Relaxed structures: Ag9In4

One point defect at a time was put into Ag9In4: Ag vacancy (site 5 of 6); Ag-on-In antisite (9-fold site); Ag interstitial. The perfect cell has 52 atoms. Its lattice was held, and the atoms relaxed.

Ag9In4 (P-43m), relaxed in r2SCAN (our DFT code):
{"group": "P-43m", "cell": {"a": 9.932}, "sites": [["Ag", "4e", 0.1712, 0.1712, 0.8288], ["Ag", "4e", 0.3256, 0.3256, 0.3256], ["Ag", "4e", 0.3952, 0.3952, 0.6048], ["Ag", "6f", 0, 0, 0.357], ["Ag", "6g", 0.1433, 0.5, 0.5], ["Ag", "12i", 0.0307, 0.3166, 0.3166], ["In", "4e", 0.1211, 0.1211, 0.1211], ["In", "12i", 0.1902, 0.1902, 0.5346]]}

Ag9In4 (P-43m), relaxed in PBEsol (our DFT code):
{"group": "P-43m", "cell": {"a": 9.824}, "sites": [["Ag", "4e", 0.1703, 0.1703, 0.8297], ["Ag", "4e", 0.3256, 0.3256, 0.3256], ["Ag", "4e", 0.395, 0.395, 0.605], ["Ag", "6f", 0, 0, 0.3569], ["Ag", "6g", 0.1434, 0.5, 0.5], ["Ag", "12i", 0.0301, 0.317, 0.317], ["In", "4e", 0.1227, 0.1227, 0.1227], ["In", "12i", 0.1904, 0.1904, 0.5345]]}

Ag9In4 (P-43m), relaxed in SOGGA (VASP):
{"group": "P-43m", "cell": {"a": 9.772}, "sites": [["Ag", "4e", 0.1703, 0.1703, 0.8297], ["Ag", "4e", 0.3256, 0.3256, 0.3256], ["Ag", "4e", 0.395, 0.395, 0.605], ["Ag", "6f", 0, 0, 0.3568], ["Ag", "6g", 0.1437, 0.5, 0.5], ["Ag", "12i", 0.0303, 0.3169, 0.3169], ["In", "4e", 0.1224, 0.1224, 0.1224], ["In", "12i", 0.1904, 0.1904, 0.5346]]}

Ag9In4 (P-43m), relaxed in r2SCAN+D4 (our DFT code):
{"group": "P-43m", "cell": {"a": 9.883}, "sites": [["Ag", "4e", 0.1712, 0.1712, 0.8288], ["Ag", "4e", 0.3256, 0.3256, 0.3256], ["Ag", "4e", 0.395, 0.395, 0.605], ["Ag", "6f", 0, 0, 0.357], ["Ag", "6g", 0.1434, 0.5, 0.5], ["Ag", "12i", 0.0308, 0.3166, 0.3166], ["In", "4e", 0.1209, 0.1209, 0.1209], ["In", "12i", 0.19, 0.19, 0.5346]]}

A neutral Ag vacancy (site 5 of 6) in Ag9In4 (P-43m), 52-atom cell, relaxed in r2SCAN (our DFT code):
{"group": "R3m", "cell": {"a": 14.045, "c": 17.202}, "sites": [["Ag", "3a", 0, 0, 0.6107], ["Ag", "3a", 0, 0, 0.8266], ["Ag", "9b", 0.0906, 0.5453, 0.5505], ["Ag", "9b", 0.0972, 0.5486, 0.0489], ["Ag", "9b", 0.0999, 0.1998, 0.2213], ["Ag", "9b", 0.101, 0.5505, 0.226], ["Ag", "9b", 0.106, 0.553, 0.7227], ["Ag", "9b", 0.137, 0.0685, 0.4676], ["Ag", "9b", 0.2157, 0.4314, 0.2894], ["Ag", "9b", 0.2158, 0.4317, 0.7873], ["Ag", "9b", 0.2184, 0.4368, 0.4667], ["Ag", "18c", 0.0223, 0.343, 0.65], ["In", "3a", 0, 0, 0.1308], ["In", "9b", 0.0963, 0.1926, 0.7203], ["In", "9b", 0.1605, 0.0803, 0.9602], ["In", "9b", 0.2077, 0.1038, 0.3078], ["In", "18c", 0.0352, 0.3474, 0.1501]]}

A neutral Ag vacancy (site 5 of 6) in Ag9In4 (P-43m), 52-atom cell, relaxed in PBEsol (our DFT code):
{"group": "R3m", "cell": {"a": 13.893, "c": 17.015}, "sites": [["Ag", "3a", 0, 0, 0.6111], ["Ag", "3a", 0, 0, 0.8275], ["Ag", "9b", 0.091, 0.5455, 0.5504], ["Ag", "9b", 0.097, 0.5485, 0.049], ["Ag", "9b", 0.1004, 0.2009, 0.2212], ["Ag", "9b", 0.1006, 0.5503, 0.2261], ["Ag", "9b", 0.1073, 0.5537, 0.7225], ["Ag", "9b", 0.1372, 0.0686, 0.4678], ["Ag", "9b", 0.2158, 0.4316, 0.2896], ["Ag", "9b", 0.2159, 0.4318, 0.7874], ["Ag", "9b", 0.2185, 0.437, 0.4663], ["Ag", "18c", 0.0213, 0.343, 0.65], ["In", "3a", 0, 0, 0.1324], ["In", "9b", 0.0963, 0.1926, 0.72], ["In", "9b", 0.1631, 0.0815, 0.9598], ["In", "9b", 0.2067, 0.1033, 0.3078], ["In", "18c", 0.0354, 0.3477, 0.15]]}

A neutral Ag vacancy (site 5 of 6) in Ag9In4 (P-43m), 52-atom cell, relaxed in SOGGA (VASP):
{"group": "R3m", "cell": {"a": 13.82, "c": 16.926}, "sites": [["Ag", "3a", 0, 0, 0.6111], ["Ag", "3a", 0, 0, 0.8276], ["Ag", "9b", 0.0914, 0.5457, 0.5503], ["Ag", "9b", 0.0969, 0.5485, 0.049], ["Ag", "9b", 0.1, 0.2001, 0.2211], ["Ag", "9b", 0.1006, 0.5503, 0.226], ["Ag", "9b", 0.1068, 0.5534, 0.7224], ["Ag", "9b", 0.1371, 0.0685, 0.4677], ["Ag", "9b", 0.2157, 0.4315, 0.2891], ["Ag", "9b", 0.2159, 0.4318, 0.7876], ["Ag", "9b", 0.2184, 0.4369, 0.4664], ["Ag", "18c", 0.0216, 0.3427, 0.6503], ["In", "3a", 0, 0, 0.1308], ["In", "9b", 0.0962, 0.1925, 0.72], ["In", "9b", 0.1629, 0.0814, 0.96], ["In", "9b", 0.2074, 0.1037, 0.3077], ["In", "18c", 0.0356, 0.3477, 0.1502]]}

A neutral Ag vacancy (site 5 of 6) in Ag9In4 (P-43m), 52-atom cell, relaxed in r2SCAN+D4 (our DFT code):
{"group": "R3m", "cell": {"a": 13.977, "c": 17.119}, "sites": [["Ag", "3a", 0, 0, 0.6112], ["Ag", "3a", 0, 0, 0.8265], ["Ag", "9b", 0.0907, 0.5453, 0.5505], ["Ag", "9b", 0.0972, 0.5486, 0.0488], ["Ag", "9b", 0.0994, 0.1988, 0.2212], ["Ag", "9b", 0.1012, 0.5506, 0.226], ["Ag", "9b", 0.1055, 0.5528, 0.7228], ["Ag", "9b", 0.1373, 0.0686, 0.4673], ["Ag", "9b", 0.2156, 0.4312, 0.2891], ["Ag", "9b", 0.2158, 0.4316, 0.7873], ["Ag", "9b", 0.2184, 0.4368, 0.4665], ["Ag", "18c", 0.0224, 0.3429, 0.6503], ["In", "3a", 0, 0, 0.1295], ["In", "9b", 0.0965, 0.1929, 0.7203], ["In", "9b", 0.1604, 0.0802, 0.9603], ["In", "9b", 0.2079, 0.1039, 0.3076], ["In", "18c", 0.035, 0.3473, 0.1504]]}

A neutral Ag-on-In antisite (9-fold site) in Ag9In4 (P-43m), 52-atom cell, relaxed in r2SCAN (our DFT code):
{"group": "R3m", "cell": {"a": 14.045, "c": 17.202}, "sites": [["Ag", "3a", 0, 0, 0.1689], ["Ag", "3a", 0, 0, 0.3969], ["Ag", "3a", 0, 0, 0.6727], ["Ag", "3a", 0, 0, 0.8923], ["Ag", "9b", 0.0707, 0.1414, 0.5365], ["Ag", "9b", 0.0954, 0.5477, 0.049], ["Ag", "9b", 0.0988, 0.5494, 0.5452], ["Ag", "9b", 0.1016, 0.5508, 0.8664], ["Ag", "9b", 0.1823, 0.0911, 0.7816], ["Ag", "9b", 0.2142, 0.4284, 0.2871], ["Ag", "9b", 0.2153, 0.4305, 0.7862], ["Ag", "9b", 0.2176, 0.4351, 0.109], ["Ag", "9b", 0.2176, 0.4353, 0.6101], ["Ag", "18c", 0.0054, 0.3606, 0.6751], ["In", "9b", 0.0795, 0.1589, 0.0366], ["In", "9b", 0.1035, 0.5517, 0.3642], ["In", "9b", 0.1815, 0.0907, 0.2818], ["In", "18c", 0.01, 0.3671, 0.1762]]}

A neutral Ag-on-In antisite (9-fold site) in Ag9In4 (P-43m), 52-atom cell, relaxed in PBEsol (our DFT code):
{"group": "R3m", "cell": {"a": 13.893, "c": 17.015}, "sites": [["Ag", "3a", 0, 0, 0.1685], ["Ag", "3a", 0, 0, 0.3964], ["Ag", "3a", 0, 0, 0.6722], ["Ag", "3a", 0, 0, 0.8925], ["Ag", "9b", 0.0708, 0.1417, 0.5363], ["Ag", "9b", 0.0952, 0.5476, 0.0489], ["Ag", "9b", 0.0987, 0.5494, 0.5452], ["Ag", "9b", 0.1016, 0.5508, 0.8667], ["Ag", "9b", 0.1817, 0.0908, 0.7818], ["Ag", "9b", 0.2142, 0.4285, 0.2872], ["Ag", "9b", 0.2152, 0.4305, 0.7861], ["Ag", "9b", 0.2176, 0.4352, 0.109], ["Ag", "9b", 0.218, 0.436, 0.6104], ["Ag", "18c", 0.0053, 0.3601, 0.675], ["In", "9b", 0.0804, 0.1609, 0.0371], ["In", "9b", 0.1037, 0.5518, 0.3639], ["In", "9b", 0.1821, 0.0911, 0.2818], ["In", "18c", 0.0101, 0.3675, 0.1761]]}

A neutral Ag-on-In antisite (9-fold site) in Ag9In4 (P-43m), 52-atom cell, relaxed in SOGGA (VASP):
{"group": "R3m", "cell": {"a": 13.82, "c": 16.926}, "sites": [["Ag", "3a", 0, 0, 0.1687], ["Ag", "3a", 0, 0, 0.3963], ["Ag", "3a", 0, 0, 0.6721], ["Ag", "3a", 0, 0, 0.8928], ["Ag", "9b", 0.0708, 0.1416, 0.5362], ["Ag", "9b", 0.0954, 0.5477, 0.0488], ["Ag", "9b", 0.0985, 0.5492, 0.5456], ["Ag", "9b", 0.1015, 0.5508, 0.8666], ["Ag", "9b", 0.1812, 0.0906, 0.7818], ["Ag", "9b", 0.2143, 0.4287, 0.2871], ["Ag", "9b", 0.2152, 0.4304, 0.786], ["Ag", "9b", 0.2175, 0.4351, 0.109], ["Ag", "9b", 0.218, 0.4361, 0.6104], ["Ag", "18c", 0.0054, 0.3603, 0.6751], ["In", "9b", 0.0802, 0.1604, 0.0372], ["In", "9b", 0.1037, 0.5518, 0.3638], ["In", "9b", 0.1822, 0.0911, 0.2818], ["In", "18c", 0.01, 0.3676, 0.1762]]}

A neutral Ag-on-In antisite (9-fold site) in Ag9In4 (P-43m), 52-atom cell, relaxed in r2SCAN+D4 (our DFT code):
{"group": "R3m", "cell": {"a": 13.977, "c": 17.119}, "sites": [["Ag", "3a", 0, 0, 0.1692], ["Ag", "3a", 0, 0, 0.3962], ["Ag", "3a", 0, 0, 0.6729], ["Ag", "3a", 0, 0, 0.8921], ["Ag", "9b", 0.0708, 0.1417, 0.5363], ["Ag", "9b", 0.0955, 0.5478, 0.0488], ["Ag", "9b", 0.0984, 0.5492, 0.5454], ["Ag", "9b", 0.1016, 0.5508, 0.8663], ["Ag", "9b", 0.1826, 0.0913, 0.7816], ["Ag", "9b", 0.2143, 0.4286, 0.287], ["Ag", "9b", 0.2152, 0.4304, 0.7861], ["Ag", "9b", 0.2175, 0.4349, 0.1089], ["Ag", "9b", 0.2177, 0.4354, 0.6101], ["Ag", "18c", 0.0057, 0.3607, 0.6754], ["In", "9b", 0.0794, 0.1587, 0.0367], ["In", "9b", 0.1036, 0.5518, 0.364], ["In", "9b", 0.1821, 0.091, 0.2816], ["In", "18c", 0.0101, 0.3673, 0.1765]]}

A neutral Ag interstitial in Ag9In4 (P-43m), 52-atom cell, relaxed in r2SCAN (our DFT code):
{"group": "P-43m", "cell": {"a": 9.932}, "sites": [["Ag", "1a", 0, 0, 0], ["Ag", "4e", 0.1669, 0.1669, 0.8331], ["Ag", "4e", 0.3261, 0.3261, 0.3261], ["Ag", "4e", 0.3949, 0.3949, 0.6051], ["Ag", "6f", 0, 0, 0.3529], ["Ag", "6g", 0.1503, 0.5, 0.5], ["Ag", "12i", 0.0171, 0.3272, 0.3272], ["In", "4e", 0.1565, 0.1565, 0.1565], ["In", "12i", 0.1888, 0.1888, 0.5314]]}

A neutral Ag interstitial in Ag9In4 (P-43m), 52-atom cell, relaxed in PBEsol (our DFT code):
{"group": "P-43m", "cell": {"a": 9.824}, "sites": [["Ag", "1a", 0, 0, 0], ["Ag", "4e", 0.167, 0.167, 0.833], ["Ag", "4e", 0.326, 0.326, 0.326], ["Ag", "4e", 0.3948, 0.3948, 0.6052], ["Ag", "6f", 0, 0, 0.3533], ["Ag", "6g", 0.1498, 0.5, 0.5], ["Ag", "12i", 0.0179, 0.327, 0.327], ["In", "4e", 0.1562, 0.1562, 0.1562], ["In", "12i", 0.1893, 0.1893, 0.5322]]}

A neutral Ag interstitial in Ag9In4 (P-43m), 52-atom cell, relaxed in SOGGA (VASP):
{"group": "P-43m", "cell": {"a": 9.772}, "sites": [["Ag", "1a", 0, 0, 0], ["Ag", "4e", 0.167, 0.167, 0.833], ["Ag", "4e", 0.3259, 0.3259, 0.3259], ["Ag", "4e", 0.3948, 0.3948, 0.6052], ["Ag", "6f", 0, 0, 0.3529], ["Ag", "6g", 0.1502, 0.5, 0.5], ["Ag", "12i", 0.0181, 0.3272, 0.3272], ["In", "4e", 0.1562, 0.1562, 0.1562], ["In", "12i", 0.1893, 0.1893, 0.5321]]}

A neutral Ag interstitial in Ag9In4 (P-43m), 52-atom cell, relaxed in r2SCAN+D4 (our DFT code):
{"group": "P-43m", "cell": {"a": 9.883}, "sites": [["Ag", "1a", 0, 0, 0], ["Ag", "4e", 0.1671, 0.1671, 0.8329], ["Ag", "4e", 0.3258, 0.3258, 0.3258], ["Ag", "4e", 0.3948, 0.3948, 0.6052], ["Ag", "6f", 0, 0, 0.3531], ["Ag", "6g", 0.1504, 0.5, 0.5], ["Ag", "12i", 0.0175, 0.3272, 0.3272], ["In", "4e", 0.1563, 0.1563, 0.1563], ["In", "12i", 0.1888, 0.1888, 0.5317]]}
